SrSn2SbAs (C2/m)

SrSn2SbAs was modelled from SrSn2Sb2 (R-3m) by replacing 50% of the Sb by As in an ordered pattern.

How was it computed?
We optimised the atoms and lattice with plane-wave r2SCAN in our DFT code, keeping the symmetry. For comparison we relaxed it with PBEsol (our DFT code) and the machine-learned potential PET-OMAD-S.

Computing times, on virtual CPUs of a shared AMD EPYC server
Method | k-points | One run
r2SCAN (our DFT code) | 6×3×6 | 98 s on 1 CPU
r2SCAN (VASP) | 6×3×6 | not given
PBEsol (our DFT code) | 6×3×6 | 69 s on 1 CPU
r2SCAN+rVV10 (our DFT code) | 6×3×6 | 57 s on 1 CPU
r2SCAN50 (our DFT code) | 4×2×4 | 2.1 min on 2 CPUs
HSE06 (our DFT code) | 4×2×4 | 68 s on 2 CPUs
PET-OMAD-S | n/a | under 1 s on 1 CPU
One run is the wall time to compute the 10-atom cell from scratch, at fixed geometry with those k-points, plus any analysis of its bands, orbitals and charges, which differs between methods. Semilocal runs correct the energies, forces and stresses of r2SCAN50 (our DFT code) and HSE06 (our DFT code) for a coarse k-mesh, and a single run's time leaves them out.

What does the calculation predict?
Property | Method and value
Formation energy (eV/atom) | r2SCAN gives −0.550, PBEsol gives −0.491, PET-OMAD-S gives −0.496
Volume per atom (Å³) | r2SCAN gives 30.49, PBEsol gives 29.37, PET-OMAD-S gives 29.34
Bulk modulus (GPa) | PBEsol gives 43, PET-OMAD-S gives 39
Shear modulus (GPa) | PBEsol gives 28, PET-OMAD-S gives 28

It has no band gap in r2SCAN. It has none in HSE06 either. mBEEF in the program VASP has no result, as its relaxation didn't settle in 14 steps.

What is known of its stability?
At 0 K, r2SCAN finds no imaginary vibration at the zone centre. Its r2SCAN energy of mixing from SrSn2Sb2 and SrSn2As2 in the R-3m structure is +18 meV/atom.

Where are the atoms?
The crystal is monoclinic (C2/m). Its primitive cell in POSCAR format:
SrSn2SbAs
1.0
-4.3801 0 0
0 -7.5764 0.0094
2.19 1.2519 9.1852
Sr Sn As Sb
2 4 2 2
Direct
0 0 0
0.5 0.5 0
0.3112 0.0858 0.6224
0.8133 0.6243 0.6266
0.1867 0.3757 0.3734
0.6888 0.9142 0.3776
0.6096 0.203 0.2192
0.3904 0.797 0.7808
0.1143 0.7029 0.2287
0.8857 0.2971 0.7713